Computed properties of Mo2WB2 (P4/mbm)

This crystal was derived from Ta2WB2 (P4/mbm) by replacing Ta by Mo.

We optimised the atoms and lattice with plane-wave r2SCAN in our DFT code, keeping the symmetry. We then ran the hybrid HISS+SOC (our DFT code) on the result. For comparison we relaxed it with PBEsol (our DFT code).

Computing times, on virtual CPUs of a shared AMD EPYC server
Method | k-points | One run
r2SCAN (our DFT code) | 6×6×10 | 48 s on 1 CPU
PBEsol (our DFT code) | 6×6×10 | 19 s on 1 CPU
revTPSS (VASP) | 6×6×10 | not given
HSE06 (our DFT code) | 6×6×10 | 53 s on 6 CPUs
HISS+SOC (our DFT code) | 6×6×10 | 3 min on 16 CPUs
PBEsol+DMFT (w2dynamics) | 12×6×6 | not given
One run is the wall time to compute the 10-atom cell from scratch, at fixed geometry with those k-points, plus any analysis of its bands, orbitals and charges, which differs between methods. DMFT's k-points and times are for primitive cells, which can have fewer atoms, and one run covers its bands and all the iterations of its loop.

The resistivity is only the part that phonons cause in a perfect, ordered crystal, by the Boltzmann equation with harmonic phonons and no thermal expansion. In tests, half of 74 compounds measured 1.1 to 2 times r2SCAN's value, or 1.2 to 2.1 times PBEsol's, in part from their defects. A quarter measured more, carbides often several times as much, and a few about a third less than was computed. Spin-orbit coupling is left out, and can matter with W: in tests with Ta, W, Re, Ir and Pt, leaving it out put the resistivity 4 to 36% low. The mean over directions is the inverse of the mean conductivity, and is near a polycrystal's value. HISS+SOC tends to make a metal's bands too wide and its moments too large, so a GGA is often nearer to measurement. HISS is a doubly range-separated hybrid on PBE, with exact exchange only at middle range. The density of states is a broadened average over interpolated bands, and can be 20% or more from the value at the Fermi level itself.

Tetragonal, P4/mbm (No. 127), with a = 6.023 Å, c = 3.146 Å
B 4h (0.114, 0.386, 1/2)
Mo 4g (0.328, 0.172, 0)
W 2b (0, 0, 1/2)

At 0 K, r2SCAN finds no imaginary vibration in a supercell of 160 atoms.

Property | r2SCAN | PBEsol | HISS+SOC
Formation energy (eV/atom) | −0.365 | −0.400 | n/a
Volume per atom (Å³) | 11.41 | 11.26 | n/a
Resistivity from phonons at 300 K (mean over directions), in μΩ cm | 22.6 | 21.2 | n/a
Bulk modulus (GPa) | n/a | 331 | n/a
Density of states at E_F (states/eV per atom) | 0.45 | 0.47 | 0.38
Shear modulus (GPa) | n/a | 185 | n/a

It has no band gap in r2SCAN, and the states at the Fermi level are mainly Mo d and W d. It has none in HSE06 or HISS+SOC either. Dynamical mean-field theory (PBEsol+DMFT in w2dynamics; U = 3.2 eV and J = 0.53 eV on Mo d) describes the paramagnet at 600 K. Such results depend on U and J. The paramagnet is a Fermi liquid. It has a mass enhancement of 1.1 and no large unscreened d moment.